Relaxed structures: Al4P3As

Biaxial strain was applied to Al4P3As in the (001) plane. Positive strain is tensile. The atoms and the rest of the lattice relaxed, so that the only stress is the imposed one.

Al4P3As (I-42m), relaxed in PBEsol (VASP):
{"group": "I-42m", "cell": {"a": 5.522, "c": 11.041}, "sites": [["Al", "8i", 0.2441, 0.2441, 0.6272], ["As", "2a", 0, 0, 0], ["P", "2b", 0, 0, 0.5], ["P", "4d", 0, 0.5, 0.25]]}

Al4P3As (I-42m), relaxed in rSCAN (GPAW):
{"group": "I-42m", "cell": {"a": 5.522, "c": 11.042}, "sites": [["Al", "8i", 0.2443, 0.2443, 0.6271], ["As", "2a", 0, 0, 0], ["P", "2b", 0, 0, 0.5], ["P", "4d", 0, 0.5, 0.25]]}

Al4P3As (I-42m), relaxed in LDA (CP2K):
{"group": "I-42m", "cell": {"a": 5.479, "c": 10.954}, "sites": [["Al", "8i", 0.2443, 0.2443, 0.6271], ["As", "2a", 0, 0, 0], ["P", "2b", 0, 0, 0.5], ["P", "4d", 0, 0.5, 0.25]]}

Al4P3As (I-42m), -1% biaxial strain in the (001) plane, relaxed in PBEsol (VASP):
{"group": "I-42m", "cell": {"a": 5.467, "c": 11.154}, "sites": [["Al", "8i", 0.244, 0.244, 0.6272], ["As", "2a", 0, 0, 0], ["P", "2b", 0, 0, 0.5], ["P", "4d", 0, 0.5, 0.25]]}

Al4P3As (I-42m), -1% biaxial strain in the (001) plane, relaxed in rSCAN (GPAW):
{"group": "I-42m", "cell": {"a": 5.467, "c": 11.147}, "sites": [["Al", "8i", 0.2443, 0.2443, 0.6271], ["As", "2a", 0, 0, 0], ["P", "2b", 0, 0, 0.5], ["P", "4d", 0, 0.5, 0.25]]}

Al4P3As (I-42m), -1% biaxial strain in the (001) plane, relaxed in LDA (CP2K):
{"group": "I-42m", "cell": {"a": 5.424, "c": 11.061}, "sites": [["Al", "8i", 0.2443, 0.2443, 0.627], ["As", "2a", 0, 0, 0], ["P", "2b", 0, 0, 0.5], ["P", "4d", 0, 0.5, 0.25]]}

Al4P3As (I-42m), -0.5% biaxial strain in the (001) plane, relaxed in PBEsol (VASP):
{"group": "I-42m", "cell": {"a": 5.495, "c": 11.098}, "sites": [["Al", "8i", 0.244, 0.244, 0.6272], ["As", "2a", 0, 0, 0], ["P", "2b", 0, 0, 0.5], ["P", "4d", 0, 0.5, 0.25]]}

Al4P3As (I-42m), -0.5% biaxial strain in the (001) plane, relaxed in rSCAN (GPAW):
{"group": "I-42m", "cell": {"a": 5.495, "c": 11.095}, "sites": [["Al", "8i", 0.2443, 0.2443, 0.6271], ["As", "2a", 0, 0, 0], ["P", "2b", 0, 0, 0.5], ["P", "4d", 0, 0.5, 0.25]]}

Al4P3As (I-42m), -0.5% biaxial strain in the (001) plane, relaxed in LDA (CP2K):
{"group": "I-42m", "cell": {"a": 5.452, "c": 11.008}, "sites": [["Al", "8i", 0.2443, 0.2443, 0.627], ["As", "2a", 0, 0, 0], ["P", "2b", 0, 0, 0.5], ["P", "4d", 0, 0.5, 0.25]]}

Al4P3As (I-42m), +0.5% biaxial strain in the (001) plane, relaxed in PBEsol (VASP):
{"group": "I-42m", "cell": {"a": 5.55, "c": 10.984}, "sites": [["Al", "8i", 0.2441, 0.2441, 0.6272], ["As", "2a", 0, 0, 0], ["P", "2b", 0, 0, 0.5], ["P", "4d", 0, 0.5, 0.25]]}

Al4P3As (I-42m), +0.5% biaxial strain in the (001) plane, relaxed in rSCAN (GPAW):
{"group": "I-42m", "cell": {"a": 5.55, "c": 10.988}, "sites": [["Al", "8i", 0.2444, 0.2444, 0.6271], ["As", "2a", 0, 0, 0], ["P", "2b", 0, 0, 0.5], ["P", "4d", 0, 0.5, 0.25]]}

Al4P3As (I-42m), +0.5% biaxial strain in the (001) plane, relaxed in LDA (CP2K):
{"group": "I-42m", "cell": {"a": 5.506, "c": 10.9}, "sites": [["Al", "8i", 0.2444, 0.2444, 0.6271], ["As", "2a", 0, 0, 0], ["P", "2b", 0, 0, 0.5], ["P", "4d", 0, 0.5, 0.25]]}

Al4P3As (I-42m), +1% biaxial strain in the (001) plane, relaxed in PBEsol (VASP):
{"group": "I-42m", "cell": {"a": 5.578, "c": 10.925}, "sites": [["Al", "8i", 0.2441, 0.2441, 0.6272], ["As", "2a", 0, 0, 0], ["P", "2b", 0, 0, 0.5], ["P", "4d", 0, 0.5, 0.25]]}

Al4P3As (I-42m), +1% biaxial strain in the (001) plane, relaxed in rSCAN (GPAW):
{"group": "I-42m", "cell": {"a": 5.578, "c": 10.933}, "sites": [["Al", "8i", 0.2444, 0.2444, 0.6271], ["As", "2a", 0, 0, 0], ["P", "2b", 0, 0, 0.5], ["P", "4d", 0, 0.5, 0.25]]}

Al4P3As (I-42m), +1% biaxial strain in the (001) plane, relaxed in LDA (CP2K):
{"group": "I-42m", "cell": {"a": 5.534, "c": 10.844}, "sites": [["Al", "8i", 0.2444, 0.2444, 0.6271], ["As", "2a", 0, 0, 0], ["P", "2b", 0, 0, 0.5], ["P", "4d", 0, 0.5, 0.25]]}

Al4P3As (I-42m), +1% biaxial strain in the (001) plane, other dimensions held, relaxed in PBEsol (VASP):
{"group": "I-42m", "cell": {"a": 5.578, "c": 11.041}, "sites": [["Al", "8i", 0.2441, 0.2441, 0.6272], ["As", "2a", 0, 0, 0], ["P", "2b", 0, 0, 0.5], ["P", "4d", 0, 0.5, 0.25]]}

Al4P3As (I-42m), +1% biaxial strain in the (001) plane, other dimensions held, relaxed in rSCAN (GPAW):
{"group": "I-42m", "cell": {"a": 5.578, "c": 11.042}, "sites": [["Al", "8i", 0.2444, 0.2444, 0.6271], ["As", "2a", 0, 0, 0], ["P", "2b", 0, 0, 0.5], ["P", "4d", 0, 0.5, 0.25]]}

Al4P3As (I-42m), +1% biaxial strain in the (001) plane, other dimensions held, relaxed in LDA (CP2K):
{"group": "I-42m", "cell": {"a": 5.534, "c": 10.954}, "sites": [["Al", "8i", 0.2444, 0.2444, 0.6271], ["As", "2a", 0, 0, 0], ["P", "2b", 0, 0, 0.5], ["P", "4d", 0, 0.5, 0.25]]}
